Relaxed structures: MgCu2SnTe4

One point defect at a time was put into MgCu2SnTe4: Cu vacancy (site 1 of 2); Cu vacancy (site 2 of 2); Mg-on-Sn antisite. The perfect cell has 32 atoms. Its lattice was held, and the atoms relaxed.

A neutral Cu vacancy (site 1 of 2) in MgCu2SnTe4 (I-4), 32-atom cell, relaxed in PBE (GPAW):
{"group": "I-4", "cell": {"a": 8.854, "c": 25.062}, "sites": [["Cu", "2b", 0, 0, 0.5], ["Cu", "2c", 0, 0.5, 0.25], ["Cu", "2d", 0, 0.5, 0.75], ["Cu", "8g", 0.2459, 0.749, 0.1238], ["Mg", "8g", 0.2437, 0.251, 0.123], ["Sn", "4e", 0, 0, 0.2497], ["Sn", "4f", 0, 0.5, 0.0032], ["Te", "8g", 0.0145, 0.7637, 0.563], ["Te", "8g", 0.0145, 0.2663, 0.8141], ["Te", "8g", 0.0154, 0.266, 0.3137], ["Te", "8g", 0.0168, 0.7711, 0.0607]]}

A neutral Cu vacancy (site 2 of 2) in MgCu2SnTe4 (I-4), 32-atom cell, relaxed in PBE (GPAW):
{"group": "I-4", "cell": {"a": 8.854, "c": 25.062}, "sites": [["Cu", "2a", 0, 0, 0], ["Cu", "2b", 0, 0, 0.5], ["Cu", "2c", 0, 0.5, 0.25], ["Cu", "8g", 0.2415, 0.7503, 0.8728], ["Mg", "4e", 0, 0, 0.2455], ["Mg", "4f", 0, 0.5, 0.5007], ["Sn", "8g", 0.2473, 0.2476, 0.8738], ["Te", "8g", 0.0099, 0.724, 0.8092], ["Te", "8g", 0.0153, 0.2345, 0.5625], ["Te", "8g", 0.0174, 0.7368, 0.3113], ["Te", "8g", 0.0184, 0.2354, 0.0617]]}

A neutral Mg-on-Sn antisite in MgCu2SnTe4 (I-4), 32-atom cell, relaxed in PBE (GPAW):
{"group": "I-4", "cell": {"a": 8.854, "c": 25.062}, "sites": [["Cu", "4e", 0, 0, 0.253], ["Cu", "4f", 0, 0.5, 0.5018], ["Cu", "8g", 0.2453, 0.7483, 0.8755], ["Mg", "2b", 0, 0, 0.5], ["Mg", "8g", 0.2436, 0.7455, 0.6231], ["Sn", "2a", 0, 0, 0], ["Sn", "2c", 0, 0.5, 0.25], ["Sn", "2d", 0, 0.5, 0.75], ["Te", "8g", 0.0145, 0.7703, 0.8119], ["Te", "8g", 0.0147, 0.2667, 0.0632], ["Te", "8g", 0.0153, 0.7642, 0.3155], ["Te", "8g", 0.0164, 0.2625, 0.5626]]}
